Monoclinic Au2ZnSiS2Te2 from first principles

Au2ZnSiS2Te2 was derived from Cu2ZnSiS2Te2 (C2) by replacing Cu by Au.

Method
The geometry is from HSE06 (our DFT code, 420 eV cutoff) under symmetry constraints. Values from r2SCAN (our DFT code) and r2SCAN+SOC (our DFT code) follow a separate relaxation.

Computing times, on virtual CPUs of a shared AMD EPYC server
Method | k-points | One run
HSE06 (our DFT code) | 5×5×5 | 88 s on 4 CPUs
r2SCAN (our DFT code) | 5×5×5 | 88 s on 1 CPU
r2SCAN+SOC (our DFT code) | 5×5×5 | 2.2 min on 2 CPUs
TM (VASP) | 5×5×5 | not given
B3LYP (our DFT code) | 3×3×3 | 1.8 min on 1 CPU
One run is the wall time to compute the 8-atom cell from scratch, at fixed geometry with those k-points, plus any analysis of its bands, orbitals and charges, which differs between methods. Semilocal runs correct the energies, forces and stresses of B3LYP (our DFT code) for a coarse k-mesh, and a single run's time leaves them out.

An atom moved by 1.6 Å as the cell relaxed, so its bonds may not be those that it was built with. The cell's proportions changed by 54% as it relaxed. The formation energy's elemental references include the S8 molecule.

Properties
Property | HSE06 | r2SCAN | r2SCAN+SOC
Band gap (eV) | 1.80 | 1.39 | 1.30
Formation energy (eV/atom) | −0.308 | −0.282 | −0.269
Volume per atom (Å³) | 26.86 | 26.58 | 26.47
Harmonic-mean electron mass (m_e) | n/a | 0.252 | 0.252
Harmonic-mean hole mass (m_e) | n/a | 0.79 | 0.74

Local-orbital vdW-DF-C09 in the program SIESTA disagrees on the formation energy, giving −0.133 eV/atom.

Stability
At 0 K, HSE06 finds no imaginary vibration at the zone centre, though the hybrid B3LYP in our DFT code finds a vibration that is very soft or unstable.

Structure
The crystal is monoclinic (C2). Its primitive cell in extended XYZ format, in Å:
8
Lattice="-2.6168 -8.4457 -0.0449 2.6168 -8.4457 -0.0449 0 3.2753 4.879" pbc="T T T"
Si -2.385 -6.808 2.395
S -1.398 -8.624 1.927
S -1.398 -4.992 2.862
Au -0.169 -4.457 0.714
Au -0.169 -9.159 4.075
Zn -0.169 -8.446 -0.045
Te 1.604 -7.261 4.579
Te 1.604 -6.355 0.21

Zn has 2 S at 2.33 and 2 Te at 2.75 Å; Si has 2 S at 2.12 and 2 Te at 2.55 Å.